Tetragonal TiRhIr2Al8 from first principles

TiRhIr2Al8 was derived from TiRhCu2Al8 (P422; itself made from Al2Cu by substitution) by replacing Cu by Ir.

How was it computed?
Our DFT code relaxed the cell in r2SCAN, with our DFT code's soft PAW datasets, plane waves to 500 eV, Gaussian smearing of 0.1 eV. A copy was also relaxed with PBEsol (our DFT code).

Computing times, on virtual CPUs of a shared AMD EPYC server
Method | k-points | One run
r2SCAN (our DFT code) | 5×5×7 | 34 s on 1 CPU
PBEsol (our DFT code) | 5×5×7 | 22 s on 1 CPU
MS0 (VASP) | 5×5×7 | not given
r2SCAN+D3(BJ)-ATM (our DFT code) | 5×5×7 | 26 s on 1 CPU
HSE06 (our DFT code) | 5×5×7 | 33 s on 6 CPUs
HSE12s (our DFT code) | 5×5×7 | 34 s on 6 CPUs
PBEsol+DMFT (w2dynamics) | 6×6×6 | not given
One run is the wall time to compute the 12-atom cell from scratch, at fixed geometry with those k-points, plus any analysis of its bands, orbitals and charges, which differs between methods. DMFT's k-points and times are for primitive cells, which can have fewer atoms, and one run covers its bands and all the iterations of its loop.

An atom moved by 0.8 Å as the cell relaxed, so its bonds may not be those that it was built with. The resistivity is only the part that phonons cause in a perfect, ordered crystal, by the Boltzmann equation with harmonic phonons and no thermal expansion. In tests, half of 74 compounds measured 1.1 to 2 times r2SCAN's value, or 1.2 to 2.1 times PBEsol's, in part from their defects. A quarter measured more, carbides often several times as much, and a few about a third less than was computed. Spin-orbit coupling is left out, and can matter with Ir: in tests with Ta, W, Re, Ir and Pt, leaving it out put the resistivity 4 to 36% low. The mean over directions is the inverse of the mean conductivity, and is near a polycrystal's value. The k-mesh alone can make changes of about 3% in the density of states, so its trend here is hardly resolved.

What does the calculation predict?
Property | r2SCAN | PBEsol
Formation energy (eV/atom) | −0.542 | −0.462
Volume per atom (Å³) | 17.64 | 17.50
Resistivity from phonons at 300 K (mean over directions), in μΩ cm | 67.8 | 72.7
Bulk modulus (GPa) | n/a | 124

It has no band gap in r2SCAN. It has none in HSE06 or HSE12s either. Dynamical mean-field theory (PBEsol+DMFT in w2dynamics; U = 4.5 eV and J = 0.67 eV on Rh d; U = 3.7 eV and J = 0.57 eV on Ti d) describes the paramagnet at 600 K. Such results depend on U and J. The paramagnet is a Fermi liquid. It has a mass enhancement of 1.1 and no large unscreened d moment.

What is known of its stability?
At 0 K, r2SCAN finds no imaginary vibration in a supercell of 144 atoms.

Where are the atoms?
data_TiRhIr2Al8
_symmetry_space_group_name_H-M 'P4/mmm'
_symmetry_Int_Tables_number 123
_cell_length_a 6.2
_cell_length_b 6.2
_cell_length_c 5.507
_cell_angle_alpha 90
_cell_angle_beta 90
_cell_angle_gamma 90
loop_
_atom_site_label
_atom_site_fract_x
_atom_site_fract_y
_atom_site_fract_z
Al1 0.2451 0.2451 0.25
Ti1 0.5 0.5 0
Ir1 0 0 0.5
Ir2 0 0 0
Rh1 0.5 0.5 0.5